Relaxed structures: LuVO3

Hydrostatic pressure was applied to LuVO3. The atoms and the lattice relaxed at each pressure.

LuVO3 (Pnma), spin-polarized, relaxed in r2SCAN (VASP):
{"group": "Pnma", "cell": {"a": 5.643, "b": 7.481, "c": 5.193}, "sites": [["Lu", "4c", 0.0743, 0.25, 0.4782], ["O", "4c", 0.0498, 0.75, 0.1235], ["O", "8d", 0.1876, 0.5605, 0.6908], ["V", "4a", 0, 0, 0]]}

LuVO3 (Pnma), spin-polarized, relaxed in PBEsol (VASP):
{"group": "Pnma", "cell": {"a": 5.551, "b": 7.486, "c": 5.141}, "sites": [["Lu", "4c", 0.0738, 0.25, 0.4773], ["O", "4c", 0.0462, 0.75, 0.1214], ["O", "8d", 0.1945, 0.56, 0.6876], ["V", "4a", 0, 0, 0]]}

LuVO3 (Pnma), at 5 GPa, spin-polarized, relaxed in r2SCAN (VASP):
{"group": "Pnma", "cell": {"a": 5.613, "b": 7.418, "c": 5.143}, "sites": [["Lu", "4c", 0.0752, 0.25, 0.4775], ["O", "4c", 0.0493, 0.75, 0.1235], ["O", "8d", 0.1879, 0.56, 0.6892], ["V", "4a", 0, 0, 0]]}

LuVO3 (Pnma), at 5 GPa, spin-polarized, relaxed in PBEsol (VASP):
{"group": "Pnma", "cell": {"a": 5.529, "b": 7.413, "c": 5.093}, "sites": [["Lu", "4c", 0.0755, 0.25, 0.4765], ["O", "4c", 0.045, 0.75, 0.1212], ["O", "8d", 0.1939, 0.5594, 0.6856], ["V", "4a", 0, 0, 0]]}

LuVO3 (Pnma), at 10 GPa, spin-polarized, relaxed in r2SCAN (VASP):
{"group": "Pnma", "cell": {"a": 5.589, "b": 7.361, "c": 5.094}, "sites": [["Lu", "4c", 0.0768, 0.25, 0.476], ["O", "4c", 0.0486, 0.75, 0.1238], ["O", "8d", 0.1882, 0.5595, 0.6875], ["V", "4a", 0, 0, 0]]}

LuVO3 (Pnma), at 10 GPa, spin-polarized, relaxed in PBEsol (VASP):
{"group": "Pnma", "cell": {"a": 5.509, "b": 7.35, "c": 5.047}, "sites": [["Lu", "4c", 0.0771, 0.25, 0.4756], ["O", "4c", 0.0439, 0.75, 0.1211], ["O", "8d", 0.1933, 0.5589, 0.6837], ["V", "4a", 0, 0, 0]]}

LuVO3 (Pnma), at 15 GPa, spin-polarized, relaxed in r2SCAN (VASP):
{"group": "Pnma", "cell": {"a": 5.564, "b": 7.307, "c": 5.052}, "sites": [["Lu", "4c", 0.078, 0.25, 0.4755], ["O", "4c", 0.0481, 0.75, 0.1239], ["O", "8d", 0.1883, 0.5591, 0.686], ["V", "4a", 0, 0, 0]]}

LuVO3 (Pnma), at 15 GPa, spin-polarized, relaxed in PBEsol (VASP):
{"group": "Pnma", "cell": {"a": 5.492, "b": 7.295, "c": 5.003}, "sites": [["Lu", "4c", 0.0787, 0.25, 0.4747], ["O", "4c", 0.043, 0.75, 0.1211], ["O", "8d", 0.1928, 0.5584, 0.6818], ["V", "4a", 0, 0, 0]]}
